Relaxed structures: CaMg2AsSb

One point defect at a time was put into CaMg2AsSb: Mg vacancy (7-fold site); Ca-on-Mg antisite (4-fold site); Mg interstitial. The perfect cell has 45 atoms. Its lattice was held, and the atoms relaxed.

A neutral Mg vacancy (7-fold site) in CaMg2AsSb (P3m1), 45-atom cell, relaxed in r2SCAN:
{"group": "R3m", "cell": {"a": 13.517, "c": 22.045}, "sites": [["As", "9b", 0.2174, 0.4347, 0.2986], ["As", "9b", 0.2212, 0.4425, 0.6368], ["As", "9b", 0.2217, 0.1108, 0.3019], ["Ca", "9b", 0.1064, 0.2128, 0.5619], ["Ca", "9b", 0.1104, 0.5552, 0.8894], ["Ca", "9b", 0.1107, 0.5553, 0.5585], ["Mg", "3a", 0, 0, 0.0029], ["Mg", "3a", 0, 0, 0.3368], ["Mg", "9b", 0.2048, 0.1024, 0.7501], ["Mg", "9b", 0.2204, 0.4407, 0.7579], ["Mg", "9b", 0.2216, 0.4432, 0.0911], ["Mg", "18c", 0.0014, 0.3376, 0.0032], ["Sb", "3a", 0, 0, 0.1363], ["Sb", "3a", 0, 0, 0.4692], ["Sb", "3a", 0, 0, 0.8123], ["Sb", "18c", 0.006, 0.3354, 0.4699]]}

A neutral Mg vacancy (7-fold site) in CaMg2AsSb (P3m1), 45-atom cell, relaxed in PBEsol:
{"group": "R3m", "cell": {"a": 13.463, "c": 21.751}, "sites": [["As", "9b", 0.2181, 0.4362, 0.2969], ["As", "9b", 0.221, 0.442, 0.6355], ["As", "9b", 0.2216, 0.1108, 0.3002], ["Ca", "9b", 0.1067, 0.2133, 0.5618], ["Ca", "9b", 0.1097, 0.5548, 0.5591], ["Ca", "9b", 0.1103, 0.5552, 0.889], ["Mg", "3a", 0, 0, 0.0023], ["Mg", "3a", 0, 0, 0.3363], ["Mg", "9b", 0.2026, 0.1013, 0.7501], ["Mg", "9b", 0.2202, 0.4404, 0.7585], ["Mg", "9b", 0.2213, 0.4426, 0.0913], ["Mg", "18c", 0.0012, 0.338, 0.0029], ["Sb", "3a", 0, 0, 0.1375], ["Sb", "3a", 0, 0, 0.4702], ["Sb", "3a", 0, 0, 0.8155], ["Sb", "18c", 0.0073, 0.3358, 0.4713]]}

A neutral Ca-on-Mg antisite (4-fold site) in CaMg2AsSb (P3m1), 45-atom cell, relaxed in r2SCAN:
{"group": "R3m", "cell": {"a": 13.517, "c": 22.045}, "sites": [["As", "3a", 0, 0, 0.192], ["As", "3a", 0, 0, 0.5202], ["As", "3a", 0, 0, 0.8569], ["As", "18c", 0.0004, 0.3336, 0.8575], ["Ca", "3a", 0, 0, 0.6488], ["Ca", "9b", 0.2177, 0.1088, 0.1115], ["Ca", "9b", 0.2214, 0.4428, 0.445], ["Ca", "9b", 0.2222, 0.4444, 0.1103], ["Mg", "3a", 0, 0, 0.3143], ["Mg", "3a", 0, 0, 0.9795], ["Mg", "9b", 0.1078, 0.5539, 0.2253], ["Mg", "9b", 0.1103, 0.5551, 0.8931], ["Mg", "9b", 0.1111, 0.5555, 0.5589], ["Mg", "18c", 0.0011, 0.3334, 0.98], ["Sb", "9b", 0.1002, 0.5501, 0.3616], ["Sb", "9b", 0.1106, 0.5553, 0.0253], ["Sb", "9b", 0.111, 0.2221, 0.025]]}

A neutral Ca-on-Mg antisite (4-fold site) in CaMg2AsSb (P3m1), 45-atom cell, relaxed in PBEsol:
{"group": "R3m", "cell": {"a": 13.463, "c": 21.751}, "sites": [["As", "3a", 0, 0, 0.1886], ["As", "3a", 0, 0, 0.5241], ["As", "3a", 0, 0, 0.8523], ["As", "18c", 0.0005, 0.3337, 0.1892], ["Ca", "3a", 0, 0, 0.9822], ["Ca", "9b", 0.2174, 0.1087, 0.4451], ["Ca", "9b", 0.2214, 0.4428, 0.7785], ["Ca", "9b", 0.2221, 0.4442, 0.4438], ["Mg", "3a", 0, 0, 0.313], ["Mg", "3a", 0, 0, 0.6482], ["Mg", "9b", 0.1081, 0.5541, 0.5584], ["Mg", "9b", 0.1103, 0.5551, 0.2262], ["Mg", "9b", 0.111, 0.5555, 0.8918], ["Mg", "18c", 0.001, 0.3334, 0.3134], ["Sb", "9b", 0.1008, 0.5504, 0.6963], ["Sb", "9b", 0.1105, 0.5553, 0.3602], ["Sb", "9b", 0.1111, 0.2221, 0.3597]]}

A neutral Mg interstitial in CaMg2AsSb (P3m1), 45-atom cell, spin-polarized, relaxed in r2SCAN:
{"group": "R3m", "cell": {"a": 13.517, "c": 22.045}, "sites": [["As", "9b", 0.107, 0.5535, 0.0803], ["As", "9b", 0.1098, 0.2196, 0.08], ["As", "9b", 0.1106, 0.5553, 0.4131], ["Ca", "3a", 0, 0, 0.0022], ["Ca", "3a", 0, 0, 0.3366], ["Ca", "3a", 0, 0, 0.6685], ["Ca", "18c", 0.0001, 0.3315, 0.6667], ["Mg", "3a", 0, 0, 0.5004], ["Mg", "9b", 0.0954, 0.5477, 0.2024], ["Mg", "9b", 0.1091, 0.5546, 0.5356], ["Mg", "9b", 0.1106, 0.2211, 0.2024], ["Mg", "9b", 0.2181, 0.109, 0.7804], ["Mg", "9b", 0.2189, 0.4378, 0.1112], ["Mg", "9b", 0.2222, 0.4443, 0.782], ["Sb", "9b", 0.2159, 0.1079, 0.9156], ["Sb", "9b", 0.2185, 0.1092, 0.5779], ["Sb", "9b", 0.2218, 0.1109, 0.2486]]}

A neutral Mg interstitial in CaMg2AsSb (P3m1), 45-atom cell, spin-polarized, relaxed in PBEsol:
{"group": "R3m", "cell": {"a": 13.463, "c": 21.751}, "sites": [["As", "9b", 0.1091, 0.2181, 0.745], ["As", "9b", 0.1108, 0.5554, 0.0781], ["As", "9b", 0.1111, 0.5555, 0.7471], ["Ca", "3a", 0, 0, 0.0019], ["Ca", "3a", 0, 0, 0.3345], ["Ca", "3a", 0, 0, 0.6696], ["Ca", "18c", 0.0003, 0.3318, 0.3334], ["Mg", "3a", 0, 0, 0.1644], ["Mg", "9b", 0.095, 0.5475, 0.8705], ["Mg", "9b", 0.109, 0.5545, 0.2021], ["Mg", "9b", 0.1101, 0.2202, 0.8692], ["Mg", "9b", 0.2171, 0.4342, 0.777], ["Mg", "9b", 0.219, 0.1095, 0.4469], ["Mg", "9b", 0.2221, 0.4442, 0.4483], ["Sb", "9b", 0.2149, 0.1074, 0.5839], ["Sb", "9b", 0.2188, 0.1094, 0.2456], ["Sb", "9b", 0.2222, 0.1111, 0.917]]}
